Relaxed structures: GaAlN2

Biaxial strain was applied to GaAlN2 in the (10-10) plane. Positive strain is tensile. The atoms and the rest of the lattice relaxed, so that the only stress is the imposed one.

GaAlN2 (P3m1), -0.8% biaxial strain in the (10-10) plane, relaxed in PBE (ABINIT):
{"group": "Cm", "cell": {"a": 5.524, "b": 3.149, "c": 15.308, "beta": 90.01}, "sites": [["Al", "2a", 0.1668, 0.5, 0.0019], ["Al", "2a", 0.167, 0.5, 0.6685], ["Al", "2a", 0.4996, 0.5, 0.1636], ["Ga", "2a", 0.1672, 0.5, 0.3299], ["Ga", "2a", 0.4995, 0.5, 0.8345], ["Ga", "2a", 0.4997, 0.5, 0.5012], ["N", "2a", 0.1678, 0.5, 0.2008], ["N", "2a", 0.1679, 0.5, 0.8778], ["N", "2a", 0.1681, 0.5, 0.5443], ["N", "2a", 0.4987, 0.5, 0.0395], ["N", "2a", 0.4988, 0.5, 0.3725], ["N", "2a", 0.4988, 0.5, 0.7055]]}

GaAlN2 (P3m1), -1.6% biaxial strain in the (10-10) plane, relaxed in PBE (ABINIT):
{"group": "Cm", "cell": {"a": 5.552, "b": 3.123, "c": 15.185, "beta": 90.01}, "sites": [["Al", "2a", 0.167, 0.5, 0.0021], ["Al", "2a", 0.1674, 0.5, 0.6687], ["Al", "2a", 0.4991, 0.5, 0.1638], ["Ga", "2a", 0.1678, 0.5, 0.3301], ["Ga", "2a", 0.499, 0.5, 0.8347], ["Ga", "2a", 0.4994, 0.5, 0.5014], ["N", "2a", 0.1689, 0.5, 0.2006], ["N", "2a", 0.1692, 0.5, 0.8776], ["N", "2a", 0.1695, 0.5, 0.5441], ["N", "2a", 0.4973, 0.5, 0.0393], ["N", "2a", 0.4976, 0.5, 0.3723], ["N", "2a", 0.4977, 0.5, 0.7053]]}

GaAlN2 (P3m1), -2.4% biaxial strain in the (10-10) plane, relaxed in PBE (ABINIT):
{"group": "Cm", "cell": {"a": 5.581, "b": 3.098, "c": 15.062, "beta": 90.02}, "sites": [["Al", "2a", 0.1673, 0.5, 0.0024], ["Al", "2a", 0.1678, 0.5, 0.6689], ["Al", "2a", 0.4987, 0.5, 0.164], ["Ga", "2a", 0.1684, 0.5, 0.3303], ["Ga", "2a", 0.4985, 0.5, 0.835], ["Ga", "2a", 0.499, 0.5, 0.5017], ["N", "2a", 0.1701, 0.5, 0.2003], ["N", "2a", 0.1705, 0.5, 0.8774], ["N", "2a", 0.171, 0.5, 0.5439], ["N", "2a", 0.496, 0.5, 0.0391], ["N", "2a", 0.4964, 0.5, 0.372], ["N", "2a", 0.4965, 0.5, 0.7051]]}

GaAlN2 (P3m1), -2.4% biaxial strain in the (10-10) plane, other dimensions held, relaxed in PBE (ABINIT):
{"group": "Cm", "cell": {"a": 5.498, "b": 3.098, "c": 15.062, "beta": 90.0}, "sites": [["Al", "2a", 0.167, 0.5, 0.9978], ["Al", "2a", 0.1674, 0.5, 0.3313], ["Al", "2a", 0.4991, 0.5, 0.8362], ["Ga", "2a", 0.1678, 0.5, 0.67], ["Ga", "2a", 0.499, 0.5, 0.1653], ["Ga", "2a", 0.4994, 0.5, 0.4986], ["N", "2a", 0.1688, 0.5, 0.7995], ["N", "2a", 0.1691, 0.5, 0.1224], ["N", "2a", 0.1695, 0.5, 0.4559], ["N", "2a", 0.4974, 0.5, 0.9607], ["N", "2a", 0.4977, 0.5, 0.6277], ["N", "2a", 0.4977, 0.5, 0.2947]]}
